Monoclinic Ag2Fe2B2O7 from first principles

The starting structure is that of Na2Al2B2O7 (Cc), with Al replaced by Fe, and Na replaced by Ag.

VASP relaxed the atoms and the lattice in PBE+U, with PBE PAW potentials (B, O, Fe_pv, Ag), a 520 eV cutoff, Gaussian smearing of 0.05 eV, U = 5.3 eV on Fe d and 5×5×2 k-points along the computed cell's own vectors. r2SCAN was run once at that geometry, with no U, from the same starting spins. The spins are collinear and spin–orbit coupling is left out, so no moment has an orbital part. An atom's moment is the part within a sphere round it, so the atoms' moments needn't add up to the cell's. In a test, such moments on V to Ni lay typically 0.2 to 0.4 μB from measured ordered moments. In a test, a search of spin orders like the one below ended with antiparallel spins for three in four known antiferromagnets, and with parallel ones for seven in eight ferromagnets.

Computing times, on virtual CPUs of a shared Intel Xeon server
Method | k-points | Work | Runs | Total CPU time
PBE+U (VASP) | 5×5×2 | 1 cell of 26 atoms, relaxed | 19 | 12 h
r2SCAN (VASP) | 5×5×2 | 1 cell of 26 atoms, fixed geometry | 1 | 94 min
A total includes any relaxation, mostly from another method's geometry, and further runs for band edges, spin states, other properties or references, whose cells and meshes can differ.

The atoms moved far, or the cell changed much in shape, as it relaxed. So its bonds may not be those of the starting structure. The PBE+U formation energy is against the pure elements, each relaxed by the same method but with no U on Fe. It includes the fitted corrections of Wang et al. (2021) that the Materials Project uses: −0.687 eV for each O and −2.256 eV for each Fe. In a test on known compounds, such values lay typically 0.05 eV per atom from measured enthalpies, and over 0.18 in one case of ten. It doesn't show whether the crystal is stable against other compounds.

Net spin moment of the 26-atom cell: PBE+U gives 0.00 μB, r2SCAN gives 0.02 μB
Formation energy: PBE+U gives −1.752 eV/atom
Volume: PBE+U gives 14.67 Å³ per atom

In PBE+U the state given has antiparallel spins that cancel, and a gap at the computed k-points. Its spins started with sizes of 5 μB on Fe. The crystal was first relaxed from a start with parallel spins, and two other patterns of signs were then tried at that geometry. The lower lay 79 meV per atom of Fe below the first state, so it was relaxed in its turn and is the one given. The first had parallel spins, with a net moment of 20.00 μB for this cell. An order that wasn't tried may lie lower. The relaxation kept the symmetry of the atoms and their starting spins. Any distortions of under 0.02 Å were then averaged out.

The crystal is monoclinic, Cc (No. 9), with a = 5.102 Å, b = 8.966 Å, c = 16.815 Å, β = 97.4°. These and the sites are of the conventional cell, and the computed one has 26 atoms.

Element | Site | Position | Spin moment in PBE+U (μB) | Spin moment in r2SCAN (μB)
B | 4a | 0.4743, 0.2147, 0.8822 | 0.02 | −0.02
B | 4a | 0.0218, 0.2662, 0.1029 | −0.02 | 0.03
O | 4a | 0.1041, 0.6100, 0.2508 | 0.04 | −0.05
O | 4a | 0.1355, 0.4058, 0.1096 | −0.12 | 0.15
O | 4a | 0.1804, 0.1401, 0.1017 | −0.12 | 0.15
O | 4a | 0.2512, 0.7479, 0.0958 | −0.12 | 0.16
O | 4a | 0.3563, 0.0754, 0.8696 | 0.12 | −0.15
O | 4a | 0.3266, 0.6719, 0.4119 | 0.11 | −0.14
O | 4a | 0.2279, 0.2621, 0.3655 | 0.11 | −0.14
Fe | 4a | 0.4933, 0.1184, 0.3518 | 4.20 | −3.98
Fe | 4a | 0.0418, 0.6015, 0.1390 | −4.22 | 4.01
Ag | 4a | 0.4994, 0.4507, 0.0236 | −0.01 | 0.01
Ag | 4a | 0.4495, 0.4575, 0.2956 | 0.02 | −0.02